Relaxed structures: BaFeN3

One point defect at a time was put into BaFeN3: N vacancy (site 1 of 3); N vacancy (site 2 of 3). The perfect cell has 30 atoms. Its lattice was held, and the atoms relaxed.

BaFeN3 (P-1), spin-polarized, relaxed in PBEsol:
{"group": "P-1", "cell": {"a": 4.456, "b": 6.007, "c": 7.366, "alpha": 83.14, "beta": 90.0, "gamma": 68.23}, "sites": [["Ba", "2i", 0.1733, 0.6534, 0.2753], ["Fe", "2i", 0.4704, 0.0591, 0.3509], ["N", "2i", 0.3594, 0.2809, 0.9739], ["N", "2i", 0.3824, 0.2352, 0.5287], ["N", "2i", 0.4089, 0.1822, 0.1251]]}

A neutral N vacancy (site 1 of 3) in BaFeN3 (P-1), 30-atom cell, spin-polarized, relaxed in PBEsol:
29
Lattice="1.0498 -4.4561 -7.2903 -5.5778 6.6842 -0.078 5.5778 6.6842 0.078" pbc="T T T"
N -0.432 2.655 -7.204
N -0.74 6.316 -7.243
N 2.648 6.738 -7.165
N -0.05 3.126 -6.204
N -0.358 6.053 -6.153
N 0.247 -1.023 -5.963
Ba 3.117 4.526 -5.597
Ba 2.612 0.241 -5.237
Ba -2.886 2.102 -5.211
Fe 0.491 -1.993 -4.683
Fe 0.273 3.42 -4.563
Fe 0.244 5.95 -4.567
N 1.756 2.633 -3.948
N -3.589 4.532 -3.906
N 1.878 6.296 -3.894
N 4.89 4.132 -3.454
N -0.909 2.767 -3.409
N -0.803 6.732 -3.354
Fe 0.543 2.046 -2.85
Fe 0.831 6.999 -2.675
Fe 0.854 10.619 -2.582
Ba -1.875 8.9 -2.048
Ba 3.978 6.23 -1.94
Ba -1.658 4.691 -1.777
N 0.798 1.249 -1.363
N 1.371 7.049 -1.071
N 1.234 10.814 -0.942
N -4.64 7.455 -0.379
N 1.856 6.804 -0.005
